Relaxed structures: Au8AgZn5

In Au8AgZn5, one Zn atom in 10 (site 1 of 2) was replaced by Mg or In. All runs used one cell of 28 atoms, in which the atoms and the lattice relaxed.

Au8AgZn5 (I-4), relaxed in r2SCAN:
{"group": "I-4", "cell": {"a": 7.777, "c": 7.948}, "sites": [["Ag", "2a", 0, 0, 0], ["Au", "8g", 0.07, 0.1697, 0.6853], ["Au", "8g", 0.1026, 0.3425, 0.022], ["Zn", "2d", 0, 0.5, 0.75], ["Zn", "8g", 0.128, 0.2747, 0.3465]]}

Au8AgZn5 (I-4), relaxed in PBEsol:
{"group": "I-4", "cell": {"a": 7.714, "c": 7.852}, "sites": [["Ag", "2a", 0, 0, 0], ["Au", "8g", 0.0698, 0.1697, 0.6812], ["Au", "8g", 0.0998, 0.3391, 0.0207], ["Zn", "2d", 0, 0.5, 0.75], ["Zn", "8g", 0.127, 0.2757, 0.3466]]}

Au8AgZn5 (I-4), relaxed in r2SCAN+SOC:
{"group": "I-4", "cell": {"a": 7.745, "c": 7.958}, "sites": [["Ag", "2a", 0, 0, 0], ["Au", "8g", 0.0699, 0.1691, 0.6852], ["Au", "8g", 0.1048, 0.3432, 0.0195], ["Zn", "2d", 0, 0.5, 0.75], ["Zn", "8g", 0.1274, 0.2767, 0.3441]]}

Au8AgZn5 (I-4), relaxed in HSE12:
{"group": "I-4", "cell": {"a": 7.793, "c": 8.017}, "sites": [["Ag", "2a", 0, 0, 0], ["Au", "8g", 0.0714, 0.1694, 0.6817], ["Au", "8g", 0.1029, 0.3409, 0.0165], ["Zn", "2d", 0, 0.5, 0.75], ["Zn", "8g", 0.1252, 0.2775, 0.3421]]}

Au8AgZn5 (I-4), relaxed in HSE06:
{"group": "I-4", "cell": {"a": 7.802, "c": 8.012}, "sites": [["Ag", "2a", 0, 0, 0], ["Au", "8g", 0.0712, 0.1692, 0.6824], ["Au", "8g", 0.1031, 0.3412, 0.0172], ["Zn", "2d", 0, 0.5, 0.75], ["Zn", "8g", 0.1256, 0.2771, 0.3428]]}

Mg substituting for Zn (site 1 of 2) in Au8AgZn5 (I-4), 1 in 10, relaxed in r2SCAN:
{"group": "P-4", "cell": {"a": 7.817, "c": 7.938}, "sites": [["Ag", "2g", 0, 0.5, 0.2451], ["Au", "4h", 0.0722, 0.6658, 0.9309], ["Au", "4h", 0.1073, 0.8397, 0.2807], ["Au", "4h", 0.1702, 0.4365, 0.56], ["Au", "4h", 0.345, 0.4007, 0.2248], ["Mg", "1a", 0, 0, 0], ["Zn", "1d", 0.5, 0.5, 0.5], ["Zn", "4h", 0.134, 0.7794, 0.607], ["Zn", "4h", 0.2729, 0.3673, 0.902]]}

Mg substituting for Zn (site 1 of 2) in Au8AgZn5 (I-4), 1 in 10, relaxed in PBEsol:
{"group": "P-4", "cell": {"a": 7.762, "c": 7.825}, "sites": [["Ag", "2g", 0, 0.5, 0.2474], ["Au", "4h", 0.0736, 0.6648, 0.9295], ["Au", "4h", 0.1042, 0.8363, 0.2796], ["Au", "4h", 0.17, 0.4357, 0.5658], ["Au", "4h", 0.3407, 0.4042, 0.2259], ["Mg", "1a", 0, 0, 0], ["Zn", "1d", 0.5, 0.5, 0.5], ["Zn", "4h", 0.1321, 0.7789, 0.6073], ["Zn", "4h", 0.2725, 0.3696, 0.901]]}

Mg substituting for Zn (site 1 of 2) in Au8AgZn5 (I-4), 1 in 10, relaxed in r2SCAN+SOC:
{"group": "P-4", "cell": {"a": 7.788, "c": 7.938}, "sites": [["Ag", "2g", 0, 0.5, 0.2435], ["Au", "4h", 0.0721, 0.6654, 0.9289], ["Au", "4h", 0.11, 0.8396, 0.2779], ["Au", "4h", 0.1694, 0.4371, 0.5595], ["Au", "4h", 0.3454, 0.3991, 0.2275], ["Mg", "1a", 0, 0, 0], ["Zn", "1d", 0.5, 0.5, 0.5], ["Zn", "4h", 0.1336, 0.7824, 0.6048], ["Zn", "4h", 0.2751, 0.3682, 0.9048]]}

Mg substituting for Zn (site 1 of 2) in Au8AgZn5 (I-4), 1 in 10, relaxed in HSE12:
{"group": "P-4", "cell": {"a": 7.829, "c": 8.006}, "sites": [["Ag", "2g", 0, 0.5, 0.2435], ["Au", "4h", 0.0725, 0.6663, 0.9269], ["Au", "4h", 0.1073, 0.8374, 0.2727], ["Au", "4h", 0.1692, 0.4328, 0.5628], ["Au", "4h", 0.3432, 0.3987, 0.2315], ["Mg", "1a", 0, 0, 0], ["Zn", "1d", 0.5, 0.5, 0.5], ["Zn", "4h", 0.1285, 0.7815, 0.6006], ["Zn", "4h", 0.2773, 0.371, 0.9072]]}

Mg substituting for Zn (site 1 of 2) in Au8AgZn5 (I-4), 1 in 10, relaxed in HSE06:
{"group": "P-4", "cell": {"a": 7.837, "c": 8.003}, "sites": [["Ag", "2g", 0, 0.5, 0.2439], ["Au", "4h", 0.0725, 0.666, 0.9278], ["Au", "4h", 0.1072, 0.8377, 0.2736], ["Au", "4h", 0.1691, 0.4329, 0.5623], ["Au", "4h", 0.3435, 0.3987, 0.2308], ["Mg", "1a", 0, 0, 0], ["Zn", "1d", 0.5, 0.5, 0.5], ["Zn", "4h", 0.1289, 0.7809, 0.6015], ["Zn", "4h", 0.2767, 0.3706, 0.9063]]}

In substituting for Zn (site 1 of 2) in Au8AgZn5 (I-4), 1 in 10, relaxed in r2SCAN:
{"group": "P-4", "cell": {"a": 7.848, "c": 7.973}, "sites": [["Ag", "2g", 0, 0.5, 0.2488], ["Au", "4h", 0.0799, 0.6598, 0.9321], ["Au", "4h", 0.1146, 0.8405, 0.2919], ["Au", "4h", 0.1719, 0.4459, 0.5628], ["Au", "4h", 0.3425, 0.409, 0.2218], ["In", "1a", 0, 0, 0], ["Zn", "1d", 0.5, 0.5, 0.5], ["Zn", "4h", 0.1452, 0.7845, 0.6119], ["Zn", "4h", 0.2675, 0.3706, 0.8997]]}

In substituting for Zn (site 1 of 2) in Au8AgZn5 (I-4), 1 in 10, relaxed in PBEsol:
{"group": "P-4", "cell": {"a": 7.789, "c": 7.864}, "sites": [["Ag", "2g", 0, 0.5, 0.2499], ["Au", "4h", 0.0795, 0.6597, 0.9311], ["Au", "4h", 0.1083, 0.8358, 0.2905], ["Au", "4h", 0.171, 0.4403, 0.5661], ["Au", "4h", 0.34, 0.4101, 0.2233], ["In", "1a", 0, 0, 0], ["Zn", "1d", 0.5, 0.5, 0.5], ["Zn", "4h", 0.1386, 0.7793, 0.612], ["Zn", "4h", 0.2681, 0.371, 0.8988]]}

In substituting for Zn (site 1 of 2) in Au8AgZn5 (I-4), 1 in 10, relaxed in r2SCAN+SOC:
{"group": "P-4", "cell": {"a": 7.815, "c": 7.98}, "sites": [["Ag", "2g", 0, 0.5, 0.2453], ["Au", "4h", 0.0786, 0.66, 0.9281], ["Au", "4h", 0.1196, 0.8404, 0.2882], ["Au", "4h", 0.1712, 0.4487, 0.5611], ["Au", "4h", 0.3431, 0.407, 0.2253], ["In", "1a", 0, 0, 0], ["Zn", "1d", 0.5, 0.5, 0.5], ["Zn", "4h", 0.1459, 0.7904, 0.609], ["Zn", "4h", 0.271, 0.372, 0.9041]]}

In substituting for Zn (site 1 of 2) in Au8AgZn5 (I-4), 1 in 10, relaxed in HSE12:
{"group": "P-4", "cell": {"a": 7.848, "c": 8.066}, "sites": [["Ag", "2g", 0, 0.5, 0.2442], ["Au", "4h", 0.078, 0.6608, 0.9261], ["Au", "4h", 0.1114, 0.8367, 0.2813], ["Au", "4h", 0.1696, 0.4359, 0.5625], ["Au", "4h", 0.3424, 0.4038, 0.2308], ["In", "1a", 0, 0, 0], ["Zn", "1d", 0.5, 0.5, 0.5], ["Zn", "4h", 0.1328, 0.781, 0.6017], ["Zn", "4h", 0.2753, 0.3734, 0.9068]]}

In substituting for Zn (site 1 of 2) in Au8AgZn5 (I-4), 1 in 10, relaxed in HSE06:
{"group": "P-4", "cell": {"a": 7.856, "c": 8.064}, "sites": [["Ag", "2g", 0, 0.5, 0.2445], ["Au", "4h", 0.0781, 0.6605, 0.9267], ["Au", "4h", 0.1119, 0.8369, 0.2823], ["Au", "4h", 0.1697, 0.4369, 0.5621], ["Au", "4h", 0.3426, 0.404, 0.23], ["In", "1a", 0, 0, 0], ["Zn", "1d", 0.5, 0.5, 0.5], ["Zn", "4h", 0.134, 0.7814, 0.6029], ["Zn", "4h", 0.2746, 0.373, 0.906]]}
